Triclinic V2Fe7Pb4O17 from first principles

The starting structure is that of Ca4Fe9O17 (C2), with the Fe on one of its sites replaced by V, and Ca replaced by Pb.

VASP relaxed the atoms and the lattice in PBE+U, with PBE PAW potentials (O, V_pv, Fe_pv, Pb_d), a 520 eV cutoff, Gaussian smearing of 0.05 eV, U = 3.25 eV on V d, U = 5.3 eV on Fe d and 4×4×2 k-points along the computed cell's own vectors. r2SCAN was run once at that geometry, with no U, from the same starting spins. The spins are collinear and spin–orbit coupling is left out, so no moment has an orbital part. An atom's moment is the part within a sphere round it, so the atoms' moments needn't add up to the cell's. In a test, such moments on V to Ni lay typically 0.2 to 0.4 μB from measured ordered moments. In a test, a search of spin orders like the one below ended with antiparallel spins for three in four known antiferromagnets, and with parallel ones for seven in eight ferromagnets.

Computing times, on virtual CPUs of a shared Intel Xeon server
Method | k-points | Work | Runs | Total CPU time
PBE+U (VASP) | 4×4×2 | 1 cell of 30 atoms, relaxed | 19 | 67 h
r2SCAN (VASP) | 4×4×2 | 1 cell of 30 atoms, fixed geometry | 1 | 21 h
A total includes any relaxation, mostly from another method's geometry, and further runs for band edges, spin states, other properties or references, whose cells and meshes can differ.

The PBE+U formation energy is against the pure elements, each relaxed by the same method but with no U on V or Fe. It includes the fitted corrections of Wang et al. (2021) that the Materials Project uses: −0.687 eV for each O, −1.700 eV for each V and −2.256 eV for each Fe. In a test on known compounds, such values lay typically 0.05 eV per atom from measured enthalpies, and over 0.18 in one case of ten. It doesn't show whether the crystal is stable against other compounds.

The crystal is triclinic (P1). Its 30-atom cell in POSCAR format:
V2Fe7Pb4O17
1.0
5.4472 -3.0838 -0.0102
5.4577 3.1024 -0.0136
-1.8228 -0.0097 11.8993
O V Fe Pb
17 2 7 4
Direct
0.8648 0.8286 0.9721
0.1327 0.2044 0.0275
0.8539 0.1505 0.83
0.852 0.1432 0.1696
0.1457 0.4056 0.8317
0.5876 0.8571 0.1666
0.4157 0.8573 0.8349
0.1426 0.5902 0.1672
0.4978 0.4643 0.9996
0.5993 0.0983 0.5821
0.9036 0.4006 0.4179
0.0972 0.6038 0.5813
0.398 0.9019 0.4187
0.9006 0.9057 0.3994
0.0971 0.0954 0.6005
0.4096 0.4051 0.412
0.5991 0.5885 0.5886
0.7491 0.7495 0.4956
0.2517 0.2514 0.5038
0.4972 0.8433 0.0012
0.162 0.4983 0.999
0.836 0.1623 0
0.1291 0.1242 0.7661
0.8704 0.8738 0.2341
0.2577 0.7431 0.5006
0.7517 0.2496 0.5001
0.4609 0.462 0.7542
0.5364 0.5409 0.246
0.2013 0.2111 0.234
0.7962 0.7931 0.7655

Spin moments in μB, in the same order of atoms:
PBE+U: −0.01 0.00 0.19 0.19 0.07 0.11 0.11 0.06 0.00 −0.08 −0.07 0.09 0.09 0.09 0.09 0.01 0.01 −1.88 1.90 −3.70 −4.20 4.23 4.19 4.19 4.28 −4.26 0.01 0.01 0.01 0.01
r2SCAN: −0.02 0.00 0.24 0.24 0.10 0.11 0.10 0.09 −0.01 −0.10 −0.09 0.10 0.11 0.12 0.13 0.02 0.00 −1.77 1.81 −3.60 −3.92 4.00 3.95 3.94 4.09 −4.06 0.01 0.01 0.01 0.00

Net spin moment of the 30-atom cell: PBE+U gives 6.00 μB, r2SCAN gives 5.97 μB
Formation energy: PBE+U gives −1.711 eV/atom
Volume: PBE+U gives 13.37 Å³ per atom

In PBE+U the state given has antiparallel spins that don't cancel, and a gap at the computed k-points. Its spins started with sizes of 3 μB on V and 5 μB on Fe. The crystal was first relaxed from a start with parallel spins, and two other patterns of signs were then tried at that geometry. The lower lay 72 meV per atom of Fe or V below the first state, so it was relaxed in its turn and is the one given. The first had parallel spins, with a net moment of 38.00 μB for this cell. An order that wasn't tried may lie lower. The relaxation kept the symmetry of the atoms and their starting spins. Any distortions of under 0.02 Å were then averaged out. The crystal started in the space group C2 and ended in P1. That change may belong to this one state at 0 K, and need not be seen in a sample.